Sc3InGa2N6 (C2/c)

This crystal was built from Sc3InAl2N6 (C2; itself made from ScN by substitution) by replacing Al by Ga, then rearranging the Sc and In atoms into a pattern of space group C2/c.

r2SCAN: meta-GGA DFT (VASP), gave the structure
HSE06: hybrid DFT (VASP), at the r2SCAN geometry
PBEsol: plane-wave DFT (VASP), relaxed for itself
PET-OMAD-S: machine-learned potential, relaxed for itself

Computing times, on virtual CPUs of a shared Intel Xeon server
Method | k-points | One run
r2SCAN (VASP) | 4×3×3 | 3.5 min on 6 CPUs
PBEsol (VASP) | 4×3×3 | 2.9 min on 4 CPUs
LAK (VASP) | 4×3×3 | 11 min on 2 CPUs
HSE06 (VASP) | 2×2×2 | 6.9 min on 16 CPUs
PET-OMAD-S | n/a | under 1 s on 1 CPU
One run is the wall time to compute the 24-atom cell from scratch, at fixed geometry with those k-points, plus any analysis of its bands, orbitals and charges, which differs between methods.

Property | Method and value
Band gap (eV) | r2SCAN gives 2.01, HSE06 gives 2.75, PBEsol gives 1.55
Formation energy (eV/atom) | r2SCAN gives −1.108, PBEsol gives −1.023, PET-OMAD-S gives −1.027
Volume per atom (Å³) | r2SCAN gives 11.03, PBEsol gives 10.88, PET-OMAD-S gives 10.85
Bulk modulus (GPa) | PET-OMAD-S gives 205

In r2SCAN the gap is nearly direct in this ordered cell; the valence edge is mainly N p; the conduction edge is mainly Sc d.

At 0 K, PET-OMAD-S finds no imaginary vibration in a supercell of 48 atoms. In r2SCAN another ordering, of space group C2/m, lies 4 meV/atom lower.

Monoclinic, C2/c (No. 15), with a = 10.442 Å, b = 9.386 Å, c = 5.481 Å, β = 99.9°
N 8f (0.1238, 0.084, 0.624), 8f (0.3641, 0.078, 0.363), 8f (0.1309, 0.248, 0.117)
Ga 8f (0.2530, 0.416, 0.008)
Sc 4e (0, 0.748, 1/4), 4e (0, 0.082, 1/4), 4d (1/4, 3/4, 0)
In 4e (0, 0.416, 1/4)

Sc has 6 N at 2.21 to 2.29 Å; In has 6 N at 2.24 to 2.34 Å; Ga has 6 N at 2.14 to 2.23 Å.